Relaxed structures: Mg4SnSiO8

A uniaxial stress strained Mg4SnSiO8 along [1-100]. Positive strain is tensile. The atoms and the rest of the lattice relaxed, so that the only stress is the imposed one.

Mg4SnSiO8 (P3m1), relaxed in r2SCAN (VASP):
{"group": "P3m1", "cell": {"a": 6.014, "c": 5.013}, "sites": [["Mg", "1b", "1/3", "2/3", 0.9659], ["Mg", "3d", 0.3256, 0.1628, 0.5085], ["O", "1a", 0, 0, 0.7443], ["O", "1c", "2/3", "1/3", 0.3332], ["O", "3d", 0.1429, 0.2858, 0.2164], ["O", "3d", 0.5045, 0.0091, 0.7514], ["Si", "1a", 0, 0, 0.0724], ["Sn", "1c", "2/3", "1/3", 0.9553]]}

Mg4SnSiO8 (P3m1), -2% uniaxial strain along [1-100], relaxed in r2SCAN (VASP):
{"group": "Cm", "cell": {"a": 10.208, "b": 6.082, "c": 5.024, "beta": 90.65}, "sites": [["Mg", "2a", 0.0044, 0.5, 0.4907], ["Mg", "2a", 0.4942, 0.5, 0.035], ["Mg", "4b", 0.2481, 0.2551, 0.4914], ["O", "2a", 0.1667, 0, 0.2504], ["O", "2a", 0.1684, 0.5, 0.2551], ["O", "2a", 0.3157, 0.5, 0.7871], ["O", "2a", 0.333, 0, 0.6671], ["O", "4b", 0.0978, 0.2878, 0.782], ["O", "4b", 0.4133, 0.2403, 0.2481], ["Si", "2a", 0.1698, 0.5, 0.9277], ["Sn", "2a", 0.3294, 0, 0.0438]]}

Mg4SnSiO8 (P3m1), -2% uniaxial strain along [1-100], relaxed in PBEsol (GPAW):
{"group": "Cm", "cell": {"a": 10.24, "b": 6.096, "c": 5.043, "beta": 90.53}, "sites": [["Mg", "2a", 0.0042, 0.5, 0.4913], ["Mg", "2a", 0.4952, 0.5, 0.0311], ["Mg", "4b", 0.2481, 0.2551, 0.4917], ["O", "2a", 0.1676, 0, 0.2496], ["O", "2a", 0.1683, 0.5, 0.2577], ["O", "2a", 0.3161, 0.5, 0.7856], ["O", "2a", 0.3327, 0, 0.6689], ["O", "4b", 0.0967, 0.2861, 0.7824], ["O", "4b", 0.4134, 0.2401, 0.2473], ["Si", "2a", 0.1694, 0.5, 0.9286], ["Sn", "2a", 0.3301, 0, 0.0443]]}

Mg4SnSiO8 (P3m1), -1% uniaxial strain along [1-100], relaxed in r2SCAN (VASP):
{"group": "Cm", "cell": {"a": 10.311, "b": 6.051, "c": 5.017, "beta": 90.41}, "sites": [["Mg", "2a", 0.0042, 0.5, 0.491], ["Mg", "2a", 0.4964, 0.5, 0.0342], ["Mg", "4b", 0.2481, 0.2554, 0.4916], ["O", "2a", 0.1676, 0.5, 0.2555], ["O", "2a", 0.1686, 0, 0.2496], ["O", "2a", 0.3131, 0.5, 0.7861], ["O", "2a", 0.3334, 0, 0.667], ["O", "4b", 0.097, 0.2868, 0.7824], ["O", "4b", 0.4137, 0.2416, 0.2483], ["Si", "2a", 0.1685, 0.5, 0.9277], ["Sn", "2a", 0.3308, 0, 0.0443]]}

Mg4SnSiO8 (P3m1), -1% uniaxial strain along [1-100], relaxed in PBEsol (GPAW):
{"group": "Cm", "cell": {"a": 10.344, "b": 6.066, "c": 5.036, "beta": 90.34}, "sites": [["Mg", "2a", 0.0041, 0.5, 0.4915], ["Mg", "2a", 0.497, 0.5, 0.0307], ["Mg", "4b", 0.2481, 0.2554, 0.4919], ["O", "2a", 0.1676, 0.5, 0.258], ["O", "2a", 0.1693, 0, 0.2487], ["O", "2a", 0.3137, 0.5, 0.7851], ["O", "2a", 0.3332, 0, 0.6687], ["O", "4b", 0.0961, 0.2852, 0.7826], ["O", "4b", 0.4137, 0.2412, 0.2475], ["Si", "2a", 0.1683, 0.5, 0.9285], ["Sn", "2a", 0.3313, 0, 0.0447]]}

Mg4SnSiO8 (P3m1), +1% uniaxial strain along [1-100], relaxed in r2SCAN (VASP):
{"group": "Cm", "cell": {"a": 10.521, "b": 5.975, "c": 5.01, "beta": 90.56}, "sites": [["Mg", "2a", 0.4949, 0.5, 0.0359], ["Mg", "2a", 0.4966, 0, 0.4922], ["Mg", "4b", 0.252, 0.2437, 0.4911], ["O", "2a", 0.1671, 0.5, 0.6666], ["O", "2a", 0.1949, 0, 0.7792], ["O", "2a", 0.3255, 0.5, 0.2475], ["O", "2a", 0.3344, 0, 0.2555], ["O", "4b", 0.0846, 0.255, 0.2491], ["O", "4b", 0.4073, 0.2156, 0.7853], ["Si", "2a", 0.3358, 0, 0.9273], ["Sn", "2a", 0.1632, 0.5, 0.0446]]}

Mg4SnSiO8 (P3m1), +1% uniaxial strain along [1-100], relaxed in PBEsol (GPAW):
{"group": "Cm", "cell": {"a": 10.554, "b": 5.998, "c": 5.028, "beta": 90.49}, "sites": [["Mg", "2a", 0.4956, 0.5, 0.0324], ["Mg", "2a", 0.4966, 0, 0.4925], ["Mg", "4b", 0.252, 0.2438, 0.4916], ["O", "2a", 0.1669, 0.5, 0.6682], ["O", "2a", 0.1934, 0, 0.78], ["O", "2a", 0.3254, 0.5, 0.2467], ["O", "2a", 0.3344, 0, 0.2582], ["O", "4b", 0.085, 0.2558, 0.2482], ["O", "4b", 0.4074, 0.2169, 0.7846], ["Si", "2a", 0.3355, 0, 0.9281], ["Sn", "2a", 0.1636, 0.5, 0.045]]}

Mg4SnSiO8 (P3m1), +2% uniaxial strain along [1-100], relaxed in r2SCAN (VASP):
{"group": "Cm", "cell": {"a": 10.625, "b": 5.942, "c": 5.009, "beta": 91.09}, "sites": [["Mg", "2a", 0.4898, 0.5, 0.0392], ["Mg", "2a", 0.4971, 0, 0.4929], ["Mg", "4b", 0.2519, 0.2433, 0.4904], ["O", "2a", 0.1675, 0.5, 0.6665], ["O", "2a", 0.1994, 0, 0.7748], ["O", "2a", 0.3221, 0.5, 0.2463], ["O", "2a", 0.3356, 0, 0.2552], ["O", "4b", 0.0837, 0.2535, 0.2496], ["O", "4b", 0.4097, 0.2166, 0.787], ["Si", "2a", 0.3381, 0, 0.9268], ["Sn", "2a", 0.1597, 0.5, 0.0442]]}

Mg4SnSiO8 (P3m1), +2% uniaxial strain along [1-100], relaxed in PBEsol (GPAW):
{"group": "Cm", "cell": {"a": 10.659, "b": 5.966, "c": 5.026, "beta": 91.0}, "sites": [["Mg", "2a", 0.4907, 0.5, 0.0357], ["Mg", "2a", 0.497, 0, 0.4931], ["Mg", "4b", 0.252, 0.2435, 0.491], ["O", "2a", 0.1673, 0.5, 0.668], ["O", "2a", 0.1978, 0, 0.776], ["O", "2a", 0.3222, 0.5, 0.2456], ["O", "2a", 0.3355, 0, 0.2579], ["O", "4b", 0.0841, 0.2543, 0.2486], ["O", "4b", 0.4097, 0.2179, 0.7861], ["Si", "2a", 0.3378, 0, 0.9276], ["Sn", "2a", 0.1604, 0.5, 0.0447]]}

Mg4SnSiO8 (P3m1), +2% uniaxial strain along [1-100], other dimensions held, relaxed in r2SCAN (VASP):
{"group": "Cm", "cell": {"a": 10.625, "b": 6.014, "c": 5.013, "beta": 90.0}, "sites": [["Mg", "2a", 0.4952, 0.5, 0.0392], ["Mg", "2a", 0.4964, 0, 0.4927], ["Mg", "4b", 0.2518, 0.2435, 0.4914], ["O", "2a", 0.1663, 0.5, 0.6664], ["O", "2a", 0.1963, 0, 0.7797], ["O", "2a", 0.3247, 0.5, 0.2467], ["O", "2a", 0.3345, 0, 0.2551], ["O", "4b", 0.0851, 0.2559, 0.2486], ["O", "4b", 0.4065, 0.2149, 0.7842], ["Si", "2a", 0.3357, 0, 0.9264], ["Sn", "2a", 0.1643, 0.5, 0.0452]]}

Mg4SnSiO8 (P3m1), +2% uniaxial strain along [1-100], other dimensions held, relaxed in PBEsol (GPAW):
{"group": "Cm", "cell": {"a": 10.658, "b": 6.033, "c": 5.031, "beta": 90.0}, "sites": [["Mg", "2a", 0.4956, 0.5, 0.0355], ["Mg", "2a", 0.4964, 0, 0.4928], ["Mg", "4b", 0.2518, 0.2436, 0.4919], ["O", "2a", 0.1662, 0.5, 0.668], ["O", "2a", 0.195, 0, 0.7802], ["O", "2a", 0.3245, 0.5, 0.2459], ["O", "2a", 0.3345, 0, 0.2579], ["O", "4b", 0.0854, 0.2565, 0.2478], ["O", "4b", 0.4067, 0.2163, 0.7838], ["Si", "2a", 0.3355, 0, 0.9273], ["Sn", "2a", 0.1645, 0.5, 0.0455]]}
